Relaxed structures: MgCu4Zn3

One point defect at a time was put into MgCu4Zn3: Cu vacancy; Zn vacancy (site 2 of 3); Zn vacancy (site 3 of 3). The perfect cell has 32 atoms. Its lattice was held, and the atoms relaxed.

MgCu4Zn3 (P4/mmm), relaxed in r2SCAN:
{"group": "P4/mmm", "cell": {"a": 4.101, "c": 6.188}, "sites": [["Cu", "4i", 0, 0.5, 0.2642], ["Mg", "1a", 0, 0, 0], ["Zn", "1b", 0, 0, 0.5], ["Zn", "1c", 0.5, 0.5, 0], ["Zn", "1d", 0.5, 0.5, 0.5]]}

MgCu4Zn3 (P4/mmm), relaxed in PBEsol:
{"group": "P4/mmm", "cell": {"a": 4.085, "c": 6.172}, "sites": [["Cu", "4i", 0, 0.5, 0.2644], ["Mg", "1a", 0, 0, 0], ["Zn", "1b", 0, 0, 0.5], ["Zn", "1c", 0.5, 0.5, 0], ["Zn", "1d", 0.5, 0.5, 0.5]]}

A neutral Cu vacancy in MgCu4Zn3 (P4/mmm), 32-atom cell, relaxed in r2SCAN:
{"group": "Imm2", "cell": {"a": 8.203, "b": 8.203, "c": 12.376}, "sites": [["Cu", "2a", 0, 0, 0.1151], ["Cu", "2a", 0, 0, 0.3835], ["Cu", "2a", 0, 0, 0.6191], ["Cu", "2a", 0, 0, 0.8841], ["Cu", "2b", 0, 0.5, 0.119], ["Cu", "2b", 0, 0.5, 0.6195], ["Cu", "2b", 0, 0.5, 0.8835], ["Cu", "8e", 0.241, 0.2563, 0.8829], ["Cu", "8e", 0.2417, 0.2493, 0.6171], ["Mg", "4c", 0.2371, 0.5, 0.2574], ["Mg", "4c", 0.2488, 0, 0.2486], ["Zn", "4c", 0.2422, 0.5, 0.4963], ["Zn", "4c", 0.2491, 0, 0.5021], ["Zn", "4d", 0, 0.2451, 0.2484], ["Zn", "4d", 0, 0.2478, 0.7505], ["Zn", "4d", 0, 0.2504, 0.0046], ["Zn", "4d", 0, 0.263, 0.4891]]}

A neutral Cu vacancy in MgCu4Zn3 (P4/mmm), 32-atom cell, relaxed in PBEsol:
{"group": "Imm2", "cell": {"a": 8.171, "b": 8.171, "c": 12.344}, "sites": [["Cu", "2a", 0, 0, 0.1191], ["Cu", "2a", 0, 0, 0.6197], ["Cu", "2a", 0, 0, 0.8835], ["Cu", "2b", 0, 0.5, 0.1148], ["Cu", "2b", 0, 0.5, 0.384], ["Cu", "2b", 0, 0.5, 0.6187], ["Cu", "2b", 0, 0.5, 0.8846], ["Cu", "8e", 0.2401, 0.2433, 0.883], ["Cu", "8e", 0.2411, 0.2508, 0.617], ["Mg", "4c", 0.2362, 0, 0.2581], ["Mg", "4c", 0.2487, 0.5, 0.2485], ["Zn", "4c", 0.2416, 0, 0.496], ["Zn", "4c", 0.2493, 0.5, 0.5022], ["Zn", "4d", 0, 0.2355, 0.488], ["Zn", "4d", 0, 0.2494, 0.0051], ["Zn", "4d", 0, 0.2525, 0.7504], ["Zn", "4d", 0, 0.2549, 0.2487]]}

A neutral Zn vacancy (site 2 of 3) in MgCu4Zn3 (P4/mmm), 32-atom cell, relaxed in r2SCAN (doubtful: the result may have an error that comes from the set-up or the analysis):
{"group": "I4/mmm", "cell": {"a": 8.203, "c": 12.376}, "sites": [["Cu", "16n", 0, 0.2501, 0.3632], ["Cu", "16n", 0, 0.251, 0.1284], ["Mg", "8h", 0.242, 0.242, 0.5], ["Zn", "2a", 0, 0, 0], ["Zn", "4c", 0, 0.5, 0], ["Zn", "4d", 0, 0.5, 0.25], ["Zn", "4e", 0, 0, 0.2478], ["Zn", "8f", 0.25, 0.25, 0.25]]}

A neutral Zn vacancy (site 2 of 3) in MgCu4Zn3 (P4/mmm), 32-atom cell, relaxed in PBEsol (doubtful: the result may have an error that comes from the set-up or the analysis):
{"group": "I4/mmm", "cell": {"a": 8.171, "c": 12.344}, "sites": [["Cu", "16n", 0, 0.2496, 0.3631], ["Cu", "16n", 0, 0.2513, 0.1282], ["Mg", "8h", 0.2414, 0.2414, 0.5], ["Zn", "2a", 0, 0, 0], ["Zn", "4c", 0, 0.5, 0], ["Zn", "4d", 0, 0.5, 0.25], ["Zn", "4e", 0, 0, 0.2471], ["Zn", "8f", 0.25, 0.25, 0.25]]}

A neutral Zn vacancy (site 3 of 3) in MgCu4Zn3 (P4/mmm), 32-atom cell, relaxed in r2SCAN:
{"group": "I4/mmm", "cell": {"a": 8.203, "c": 12.376}, "sites": [["Cu", "16n", 0, 0.2354, 0.3878], ["Cu", "16n", 0, 0.2509, 0.1175], ["Mg", "8f", 0.25, 0.25, 0.25], ["Zn", "2a", 0, 0, 0], ["Zn", "4c", 0, 0.5, 0], ["Zn", "4d", 0, 0.5, 0.25], ["Zn", "4e", 0, 0, 0.2485], ["Zn", "8h", 0.2481, 0.2481, 0]]}

A neutral Zn vacancy (site 3 of 3) in MgCu4Zn3 (P4/mmm), 32-atom cell, relaxed in PBEsol:
{"group": "I4/mmm", "cell": {"a": 8.171, "c": 12.344}, "sites": [["Cu", "16n", 0, 0.2336, 0.3886], ["Cu", "16n", 0, 0.2508, 0.1175], ["Mg", "8f", 0.25, 0.25, 0.25], ["Zn", "2a", 0, 0, 0], ["Zn", "4c", 0, 0.5, 0], ["Zn", "4d", 0, 0.5, 0.25], ["Zn", "4e", 0, 0, 0.2481], ["Zn", "8h", 0.2478, 0.2478, 0]]}
